Computed properties of AlIn3S4 (Pm-3m)

AlIn3S4 was modelled from InTe (Fm-3m) by replacing 25% of the In by Al in an ordered pattern, then replacing Te by S.

Method
The geometry is from PBEsol (our DFT code, 420 eV cutoff) under symmetry constraints. Values from the hybrid HSE06 (our DFT code) and the machine-learned potential PET-OMat-S follow a separate relaxation.

Computing times, on virtual CPUs of a shared AMD EPYC server
Method | k-points | One run
PBEsol (our DFT code) | 6×6×6 | 16 s on 1 CPU
MVS (VASP) | 6×6×6 | not given
HSE06 (our DFT code) | 6×6×6 | 34 s on 4 CPUs
PET-OMat-S | n/a | under 1 s on 1 CPU
One run is the wall time to compute the 8-atom cell from scratch, at fixed geometry with those k-points, plus any analysis of its bands, orbitals and charges, which differs between methods.

A machine-learned potential finds that this structure, once disturbed, distorts and gains at least 171 meV per atom. PBEsol: This metal's shear constants change too much with the k-mesh or smearing to give. The formation energy's elemental references include the S8 molecule. HSE06 tends to make a metal's bands too wide and its moments too large, so a GGA is often nearer to measurement. The density of states is a broadened average over interpolated bands, and can be 20% or more from the value at the Fermi level itself.

Properties
Property | PBEsol | HSE06 | PET-OMat-S
Formation energy (eV/atom) | −0.450 | −0.394 | −0.388
Volume per atom (Å³) | 20.71 | 21.13 | 21.81
Bulk modulus (GPa) | 70 | 69 | 57
Density of states at E_F (states/eV per atom) | 0.46 | 0.41 | n/a
Highest phonon at Γ (cm⁻¹) | 243 | 239 | 194

It has no band gap in PBEsol, and the states at the Fermi level are mainly S p and In s. It has none in HSE06 either.

Stability
At 0 K, PBEsol finds it unstable, with imaginary vibration at the zone centre (down to 93i cm⁻¹).

Structure
The crystal is cubic (Pm-3m). Its primitive cell in fractional coordinates:
a, b, c = 5.492, 5.492, 5.492 Å; α, β, γ = 90°, 90°, 90°
Al 0 0 0
In 0 0.5 0.5
In 0.5 0 0.5
In 0.5 0.5 0
S 0.5 0.5 0.5
S 0.5 0 0
S 0 0.5 0
S 0 0 0.5